Relaxed structures: Pd5Al3

In Pd5Al3, one Pd atom in 20 (next to 6 Al and 7 Pd) was replaced by Cd or Sn. All runs used one cell of 32 atoms, in which the atoms and the lattice relaxed.

Pd5Al3 (Pbam), relaxed in r2SCAN+SOC:
{"group": "Pbam", "cell": {"a": 5.373, "b": 10.522, "c": 4.043}, "sites": [["Al", "2c", 0, 0.5, 0], ["Al", "4h", 0.1641, 0.858, 0.5], ["Pd", "2a", 0, 0, 0], ["Pd", "4g", 0.0959, 0.2676, 0], ["Pd", "4h", 0.1874, 0.6062, 0.5]]}

Cd substituting for Pd (next to 6 Al and 7 Pd) in Pd5Al3 (Pbam), 1 in 20, relaxed in r2SCAN:
32
Lattice="-5.4093 -0.0392 -4.0559 5.4093 0.0392 -4.0559 -0.0766 -10.5824 0" pbc="T T T"
Pd 1.658 -9.446 -6.084
Al -0.91 -9.086 -6.084
Al 1.759 -6.894 -6.084
Pd -1.063 -6.375 -6.084
Cd 1.026 -4.085 -6.084
Al -1.974 -3.784 -6.084
Al 0.914 -1.308 -6.084
Pd -1.675 -1.128 -6.084
Pd -2.222 -8.174 -4.09
Pd -4.931 -7.767 -4.066
Pd 2.553 -5.326 -4.083
Al 5.211 -5.292 -4.13
Pd -0.494 -2.818 -4.114
Pd 2.211 -2.447 -4.093
Al -2.682 -0.03 -4.066
Pd -0.059 -10.553 -4.036
Pd 3.187 -8.135 -4.022
Pd 0.479 -7.727 -4.046
Pd -2.856 -5.365 -4.029
Al -0.199 -5.331 -3.982
Pd 4.916 -2.779 -3.998
Pd -3.198 -2.486 -4.019
Al 2.727 0.009 -4.046
Pd 1.64 -9.458 -2.028
Al -0.931 -9.083 -2.028
Al 1.778 -6.801 -2.028
Pd -1.151 -6.474 -2.028
Pd 0.936 -4.196 -2.028
Al -1.659 -3.749 -2.028
Al 0.913 -1.527 -2.028
Pd -1.662 -1.109 -2.028
Pd -0.059 -10.553 -0.02

Cd substituting for Pd (next to 6 Al and 7 Pd) in Pd5Al3 (Pbam), 1 in 20, relaxed in PBEsol:
32
Lattice="-5.3908 -0.0353 -4.0259 5.3908 0.0353 -4.0259 -0.0689 -10.56 0" pbc="T T T"
Pd 1.639 -9.432 -6.039
Al -0.919 -9.057 -6.039
Al 1.751 -6.885 -6.039
Pd -1.069 -6.371 -6.039
Cd 1.045 -4.083 -6.039
Al -1.938 -3.776 -6.039
Al 0.918 -1.326 -6.039
Pd -1.667 -1.125 -6.039
Pd -2.24 -8.144 -4.053
Al 5.2 -5.274 -4.091
Pd -0.443 -2.781 -4.082
Pd 2.255 -2.475 -4.06
Pd -0.067 -10.52 -4.009
Pd 3.151 -8.109 -3.999
Pd -4.939 -7.758 -4.035
Pd 0.452 -7.723 -4.016
Pd -2.846 -5.365 -4.006
Al -0.19 -5.309 -3.96
Pd 2.545 -5.33 -4.046
Pd 4.948 -2.745 -3.97
Pd -3.135 -2.51 -3.991
Al -2.686 -0.034 -4.035
Al 2.704 0.001 -4.017
Pd 1.629 -9.439 -2.013
Al -0.932 -9.055 -2.013
Al 1.763 -6.795 -2.013
Pd -1.148 -6.451 -2.013
Pd 0.949 -4.179 -2.013
Al -1.643 -3.729 -2.013
Al 0.919 -1.524 -2.013
Pd -1.651 -1.103 -2.013
Pd -0.067 -10.52 -0.017

Cd substituting for Pd (next to 6 Al and 7 Pd) in Pd5Al3 (Pbam), 1 in 20, relaxed in r2SCAN+SOC:
32
Lattice="-5.4087 -0.0392 -4.0566 5.4087 0.0392 -4.0566 -0.0767 -10.5803 0" pbc="T T T"
Pd 1.658 -9.444 -6.085
Al -0.911 -9.084 -6.085
Al 1.759 -6.892 -6.085
Pd -1.063 -6.374 -6.085
Cd 1.025 -4.084 -6.085
Al -1.972 -3.786 -6.085
Al 0.915 -1.307 -6.085
Pd -1.676 -1.129 -6.085
Pd -2.222 -8.171 -4.09
Pd -4.93 -7.766 -4.067
Pd 2.551 -5.326 -4.084
Al 5.21 -5.29 -4.13
Pd -0.493 -2.816 -4.114
Pd 2.212 -2.448 -4.094
Al -2.682 -0.031 -4.066
Pd -0.059 -10.551 -4.037
Pd 3.187 -8.132 -4.023
Pd 0.479 -7.727 -4.046
Pd -2.858 -5.365 -4.029
Al -0.199 -5.329 -3.983
Pd 4.916 -2.777 -3.999
Pd -3.197 -2.487 -4.02
Al 2.727 0.009 -4.047
Pd 1.64 -9.455 -2.028
Al -0.931 -9.081 -2.028
Al 1.777 -6.799 -2.028
Pd -1.151 -6.472 -2.028
Pd 0.936 -4.194 -2.028
Al -1.66 -3.75 -2.028
Al 0.914 -1.526 -2.028
Pd -1.661 -1.109 -2.028
Pd -0.059 -10.551 -0.02

Cd substituting for Pd (next to 6 Al and 7 Pd) in Pd5Al3 (Pbam), 1 in 20, relaxed in HSE06:
32
Lattice="-5.4219 -0.0408 -4.0555 5.4219 0.0408 -4.0555 -0.08 -10.5818 0" pbc="T T T"
Pd 1.665 -9.463 -6.083
Al -0.874 -9.056 -6.083
Al 1.799 -6.919 -6.083
Pd -1.051 -6.355 -6.083
Cd 1.016 -4.101 -6.083
Al -2.032 -3.751 -6.083
Al 0.877 -1.317 -6.083
Pd -1.684 -1.114 -6.083
Pd -2.207 -8.189 -4.093
Pd -4.92 -7.755 -4.065
Pd 2.571 -5.303 -4.082
Al 5.218 -5.308 -4.139
Pd -0.537 -2.856 -4.123
Pd 2.172 -2.41 -4.097
Al -2.677 -0.025 -4.067
Pd -0.05 -10.564 -4.033
Pd 3.215 -8.148 -4.018
Pd 0.501 -7.714 -4.046
Pd -2.851 -5.344 -4.029
Al -0.204 -5.348 -3.972
Pd 4.885 -2.815 -3.988
Pd -3.25 -2.451 -4.014
Al 2.745 0.016 -4.044
Pd 1.649 -9.466 -2.028
Al -0.898 -9.064 -2.028
Al 1.827 -6.82 -2.028
Pd -1.153 -6.475 -2.028
Pd 0.915 -4.216 -2.028
Al -1.685 -3.722 -2.028
Al 0.874 -1.556 -2.028
Pd -1.665 -1.096 -2.028
Pd -0.05 -10.564 -0.022

Sn substituting for Pd (next to 6 Al and 7 Pd) in Pd5Al3 (Pbam), 1 in 20, relaxed in r2SCAN:
32
Lattice="-5.4286 -0.0752 -4.058 5.4286 0.0752 -4.058 -0.1474 -10.6272 0" pbc="T T T"
Pd 1.598 -9.47 -6.087
Al -0.977 -9.134 -6.087
Al 1.731 -6.939 -6.087
Pd -1.196 -6.441 -6.087
Sn 1.079 -4.044 -6.087
Al -2.021 -3.814 -6.087
Al 0.917 -1.231 -6.087
Pd -1.698 -1.125 -6.087
Pd -0.437 -2.811 -4.153
Pd -2.292 -8.248 -4.086
Pd 0.414 -7.748 -4.068
Pd 2.472 -5.374 -4.099
Al 5.122 -5.288 -4.113
Pd 2.279 -2.466 -4.104
Al -2.717 -0.055 -4.07
Pd -0.145 -10.58 -4.031
Pd 3.136 -8.173 -4.03
Pd -5.014 -7.823 -4.048
Pd -2.957 -5.449 -4.017
Al -0.307 -5.363 -4.003
Pd 4.991 -2.736 -3.963
Pd -3.149 -2.541 -4.012
Al 2.712 0.02 -4.046
Pd 1.566 -9.479 -2.029
Al -0.995 -9.115 -2.029
Al 1.703 -6.844 -2.029
Pd -1.193 -6.513 -2.029
Pd 0.9 -4.255 -2.029
Al -1.582 -3.702 -2.029
Al 0.932 -1.546 -2.029
Pd -1.657 -1.097 -2.029
Pd -0.145 -10.58 -0.027

Sn substituting for Pd (next to 6 Al and 7 Pd) in Pd5Al3 (Pbam), 1 in 20, relaxed in PBEsol:
32
Lattice="-5.409 -0.0664 -4.0298 5.409 0.0664 -4.0298 -0.1301 -10.6045 0" pbc="T T T"
Pd 1.587 -9.454 -6.045
Al -0.977 -9.103 -6.045
Al 1.723 -6.931 -6.045
Pd -1.183 -6.436 -6.045
Sn 1.107 -4.039 -6.045
Al -1.982 -3.809 -6.045
Al 0.917 -1.241 -6.045
Pd -1.689 -1.127 -6.045
Pd -2.3 -8.216 -4.053
Pd 2.473 -5.378 -4.058
Al 5.12 -5.278 -4.083
Pd -0.389 -2.775 -4.123
Pd 2.321 -2.497 -4.075
Pd -0.149 -10.546 -4.007
Pd 3.109 -8.15 -4.006
Pd -5.01 -7.811 -4.023
Pd 0.399 -7.744 -4.036
Pd -2.936 -5.445 -4.002
Al -0.289 -5.344 -3.976
Pd -3.088 -2.563 -3.984
Al -2.723 -0.057 -4.042
Al 2.686 0.01 -4.017
Pd 5.02 -2.708 -3.937
Pd 1.563 -9.466 -2.015
Al -0.987 -9.086 -2.015
Al 1.698 -6.84 -2.015
Pd -1.191 -6.494 -2.015
Pd 0.918 -4.232 -2.015
Al -1.551 -3.674 -2.015
Al 0.935 -1.539 -2.015
Pd -1.655 -1.086 -2.015
Pd -0.149 -10.546 -0.023

Sn substituting for Pd (next to 6 Al and 7 Pd) in Pd5Al3 (Pbam), 1 in 20, relaxed in r2SCAN+SOC:
32
Lattice="-5.428 -0.0775 -4.0581 5.428 0.0775 -4.0581 -0.1519 -10.6242 0" pbc="T T T"
Pd 1.595 -9.465 -6.087
Al -0.981 -9.133 -6.087
Al 1.728 -6.935 -6.087
Pd -1.202 -6.44 -6.087
Sn 1.074 -4.04 -6.087
Al -2.024 -3.814 -6.087
Al 0.918 -1.228 -6.087
Pd -1.697 -1.126 -6.087
Pd -0.44 -2.811 -4.152
Pd -2.295 -8.245 -4.086
Pd 0.412 -7.747 -4.069
Pd 2.468 -5.37 -4.101
Al 5.117 -5.285 -4.112
Pd 2.276 -2.463 -4.104
Al -2.714 -0.055 -4.07
Pd -0.146 -10.577 -4.031
Pd 3.133 -8.167 -4.031
Pd -5.016 -7.824 -4.047
Pd -2.96 -5.447 -4.016
Al -0.311 -5.362 -4.004
Pd 4.988 -2.733 -3.964
Pd -3.152 -2.54 -4.012
Al 2.715 0.022 -4.046
Pd 1.564 -9.474 -2.029
Al -0.999 -9.114 -2.029
Al 1.697 -6.839 -2.029
Pd -1.195 -6.512 -2.029
Pd 0.897 -4.255 -2.029
Al -1.585 -3.705 -2.029
Al 0.933 -1.545 -2.029
Pd -1.656 -1.1 -2.029
Pd -0.146 -10.577 -0.027

Sn substituting for Pd (next to 6 Al and 7 Pd) in Pd5Al3 (Pbam), 1 in 20, relaxed in HSE06:
32
Lattice="-5.4374 -0.0753 -4.0691 5.4374 0.0753 -4.0691 -0.1482 -10.5978 0" pbc="T T T"
Pd 1.622 -9.462 -6.104
Al -0.922 -9.07 -6.104
Al 1.78 -6.943 -6.104
Pd -1.166 -6.382 -6.104
Sn 1.04 -4.058 -6.104
Al -2.103 -3.761 -6.104
Al 0.876 -1.24 -6.104
Pd -1.7 -1.103 -6.104
Pd -0.51 -2.859 -4.175
Pd -2.258 -8.233 -4.106
Pd -4.983 -7.791 -4.058
Pd 0.455 -7.716 -4.08
Pd 2.486 -5.321 -4.123
Al 5.121 -5.298 -4.143
Pd 2.202 -2.407 -4.12
Al -2.689 -0.042 -4.082
Al 2.748 0.033 -4.056
Pd -0.109 -10.573 -4.037
Pd 3.18 -8.158 -4.032
Pd -2.951 -5.397 -4.015
Al -0.317 -5.374 -3.995
Pd 4.927 -2.783 -3.963
Pd -3.236 -2.482 -4.018
Pd 1.592 -9.456 -2.035
Al -0.95 -9.081 -2.035
Al 1.765 -6.836 -2.035
Pd -1.186 -6.51 -2.035
Pd 0.863 -4.272 -2.035
Al -1.632 -3.678 -2.035
Al 0.887 -1.574 -2.035
Pd -1.658 -1.089 -2.035
Pd -0.109 -10.573 -0.032
